Relaxed structures: Hg3Al2S6

In Hg3Al2S6, one Al atom in 6 (site 1 of 2) was replaced by Mg or Sn. All runs used one cell of 33 atoms, in which the atoms and the lattice relaxed.

Mg substituting for Al (site 1 of 2) in Hg3Al2S6 (R3), 1 in 6, relaxed in r2SCAN (VASP):
33
Lattice="-3.4837 -6.0339 0 3.4837 -6.0339 0 0 0 19.2668" pbc="T T T"
S 0 -8.045 2.011
S 0 -4.023 2.239
S 0 0 2.485
Hg -1.093 -9.898 3.239
Hg 2.151 -8.066 3.239
Hg -1.058 -6.172 3.239
S -0.779 -6.028 5.785
S 2.126 -3.695 5.785
S -1.347 -2.346 5.785
Al 0 -8.045 6.498
Al 0 -4.023 6.544
S 0 0 8.298
S 0 -8.045 8.738
S 0 -4.023 8.817
Hg -1.001 -10.26 9.658
Hg 2.419 -7.804 9.658
Hg -1.418 -6.071 9.658
S -0.805 -10.063 12.175
S 2.15 -7.734 12.175
S -1.345 -6.339 12.175
Al 0 -8.045 12.907
Al 0 0 12.933
S 0 -4.023 14.665
S 0 -8.045 15.155
S 0 0 15.168
Hg -1.014 -5.772 16.125
Hg 2.022 -4.026 16.125
Hg -1.008 -2.27 16.125
S -1.118 -5.887 18.588
S 2.173 -4.059 18.588
S -1.055 -2.122 18.588
Al 0 -4.023 19.191
Mg 0 0 19.25

Mg substituting for Al (site 1 of 2) in Hg3Al2S6 (R3), 1 in 6, relaxed in PBEsol (VASP):
33
Lattice="-3.4579 -5.9892 0 3.4579 -5.9892 0 0 0 19.0787" pbc="T T T"
S 0 -7.986 1.953
S 0 -3.993 2.236
S 0 0 2.465
Hg -1.085 -9.816 3.198
Hg 2.128 -8.01 3.198
Hg -1.042 -6.131 3.198
S -0.848 -5.984 5.73
S 2.148 -3.731 5.73
S -1.3 -2.263 5.73
Al 0 -7.986 6.421
Al 0 -3.993 6.47
S 0 0 8.201
S 0 -7.986 8.671
S 0 -3.993 8.748
Hg -0.992 -10.184 9.561
Hg 2.4 -7.746 9.561
Hg -1.407 -6.027 9.561
S -0.873 -9.99 12.065
S 2.172 -7.74 12.065
S -1.299 -6.227 12.065
Al 0 -7.986 12.772
Al 0 0 12.801
S 0 -3.993 14.526
S 0 -7.986 15.027
S 0 0 15.047
Hg -1.01 -5.738 15.964
Hg 2.016 -3.995 15.964
Hg -1.006 -2.245 15.964
S -1.076 -5.894 18.415
S 2.184 -3.974 18.415
S -1.109 -2.111 18.415
Al 0 -3.993 18.991
Mg 0 0 19.047

Sn substituting for Al (site 1 of 2) in Hg3Al2S6 (R3), 1 in 6, spin-polarized, relaxed in r2SCAN (VASP):
33
Lattice="-3.5225 -6.1012 0 3.5225 -6.1012 0 0 0 19.1676" pbc="T T T"
S 0 -8.135 1.98
S 0 -4.067 2.237
S 0 0 2.53
Hg -1.133 -9.925 3.258
Hg 2.117 -8.221 3.258
Hg -0.984 -6.258 3.258
S -0.751 -6.095 5.784
S 2.131 -3.704 5.784
S -1.38 -2.404 5.784
Al 0 -8.135 6.501
Al 0 -4.067 6.546
S 0 0 8.263
S 0 -8.135 8.731
S 0 -4.067 8.809
Hg -1.011 -10.381 9.597
Hg 2.451 -7.888 9.597
Hg -1.44 -6.136 9.597
S -0.755 -10.178 12.121
S 2.147 -7.767 12.121
S -1.392 -6.46 12.121
Al 0 -8.135 12.838
Al 0 0 12.879
S 0 -4.067 14.552
S 0 -8.135 15.085
S 0 0 15.127
Hg -1.026 -5.852 15.924
Hg 2.058 -4.064 15.924
Hg -1.032 -2.287 15.924
S -0.976 -5.992 18.458
S 2.155 -3.951 18.458
S -1.178 -2.26 18.458
Al 0 -4.067 19.143
Sn 0 0 19.15

Sn substituting for Al (site 1 of 2) in Hg3Al2S6 (R3), 1 in 6, spin-polarized, relaxed in PBEsol (VASP) (doubtful):
33
Lattice="-3.492 -6.0483 0 3.492 -6.0483 0 0 0 19.0106" pbc="T T T"
S 0 -8.064 1.929
S 0 -4.032 2.238
S 0 0 2.524
Hg -1.12 -9.836 3.227
Hg 2.094 -8.148 3.227
Hg -0.975 -6.209 3.227
S -0.826 -6.043 5.739
S 2.155 -3.742 5.739
S -1.329 -2.311 5.739
Al 0 -8.064 6.437
Al 0 -4.032 6.48
S 0 0 8.183
S 0 -8.064 8.677
S 0 -4.032 8.749
Hg -1.004 -10.289 9.516
Hg 2.428 -7.822 9.516
Hg -1.424 -6.083 9.516
S -0.832 -10.091 12.028
S 2.171 -7.772 12.028
S -1.339 -6.33 12.028
Al 0 -8.064 12.719
Al 0 0 12.764
S 0 -4.032 14.428
S 0 -8.064 14.974
S 0 0 15.023
Hg -1.02 -5.809 15.791
Hg 2.049 -4.028 15.791
Hg -1.028 -2.26 15.791
S -0.964 -5.977 18.309
S 2.166 -3.895 18.309
S -1.202 -2.225 18.309
Al 0 -4.032 18.981
Sn 0 0 18.997
